Crystal record: Ba2Mn3As4 (I222)

The starting structure is that of Ba2Cu3P4 (Ibam), with Cu replaced by Mn, and P replaced by As.

Method
VASP relaxed the atoms and the lattice in PBE, with PBE PAW potentials (Mn_pv, As, Ba_sv_GW), a 520 eV cutoff, Gaussian smearing of 0.1 eV and 5×5×5 k-points along the computed cell's own vectors. The spins are collinear and spin–orbit coupling is left out, so no moment has an orbital part. An atom's moment is the part within a sphere round it, so the atoms' moments needn't add up to the cell's. In a test, such moments on V to Ni lay typically 0.2 to 0.4 μB from measured ordered moments. In a test, a search of spin orders like the one below ended with antiparallel spins for three in four known antiferromagnets, and with parallel ones for seven in eight ferromagnets.

Computing times, on virtual CPUs of a shared Intel Xeon server
Method | k-points | Work | Runs | Total CPU time
PBE (VASP) | 5×5×5 | 1 cell of 18 atoms, relaxed | 12 | 26 h
A total includes any relaxation, mostly from another method's geometry, and further runs for band edges, spin states, other properties or references, whose cells and meshes can differ.

The atoms moved far, or the cell changed much in shape, as it relaxed. So its bonds may not be those of the starting structure. The PBE formation energy is against the pure elements, each relaxed by the same method, and has no fitted corrections. In a test on known compounds, such values lay typically 0.05 eV per atom from measured enthalpies, and over 0.18 in one case of ten. It doesn't show whether the crystal is stable against other compounds.

Structure
The crystal is orthorhombic (I222). Its 18-atom cell in JSON:
{"lattice_angstrom": [[-5.8955, 6.2264, 2.9377], [5.8955, -6.2264, 2.9377], [5.8955, 6.2264, -2.9377]], "species": ["Mn", "Mn", "Mn", "Mn", "Mn", "Mn", "As", "As", "As", "As", "As", "As", "As", "As", "Ba", "Ba", "Ba", "Ba"], "fractional": [[0.25, 0.75, 0.5], [0.75, 0.25, 0.5], [0.9771, 0.25, 0.7271], [0.5229, 0.25, 0.2729], [0.4784, 0.75, 0.7284], [0.0216, 0.75, 0.2716], [0.8872, 0.3871, 0.2653], [0.1217, 0.6219, 0.7346], [0.6128, 0.8781, 0.4999], [0.3783, 0.1129, 0.5001], [0.6545, 0.5969, 0.2375], [0.3594, 0.417, 0.7625], [0.1406, 0.9031, 0.0576], [0.8455, 0.083, 0.9424], [0.121, 0.2254, 0.3415], [0.8839, 0.7796, 0.6585], [0.379, 0.7204, 0.1044], [0.6161, 0.2746, 0.8956]]}

Spin moments in μB, in the same order of atoms:
PBE: 3.38 −3.35 3.13 3.13 −2.34 −2.34 0.01 0.01 0.01 0.01 0.02 0.02 0.02 0.02 0.00 0.00 0.00 0.00

Results
Property | Method and value
Net spin moment of the 18-atom cell | PBE gives 2.13 μB
Formation energy | PBE gives −0.621 eV/atom
Volume | PBE gives 23.96 Å³ per atom

In PBE the state given has antiparallel spins that don't cancel, and no gap or one of under 0.1 eV. Its spins started with sizes of 4 μB on Mn. The crystal was first relaxed from a start with parallel spins, and two other patterns of signs were then tried at that geometry. The lower lay 23 meV per atom of Mn below the first state, so it was relaxed in its turn and is the one given. The first had parallel spins, with a net moment of 10.95 μB for this cell. An order that wasn't tried may lie lower. The relaxation kept the symmetry of the atoms and their starting spins. Any distortions of under 0.02 Å were then averaged out. The crystal started in the space group Ibam and ended in I222. That change may belong to this one state at 0 K, and need not be seen in a sample.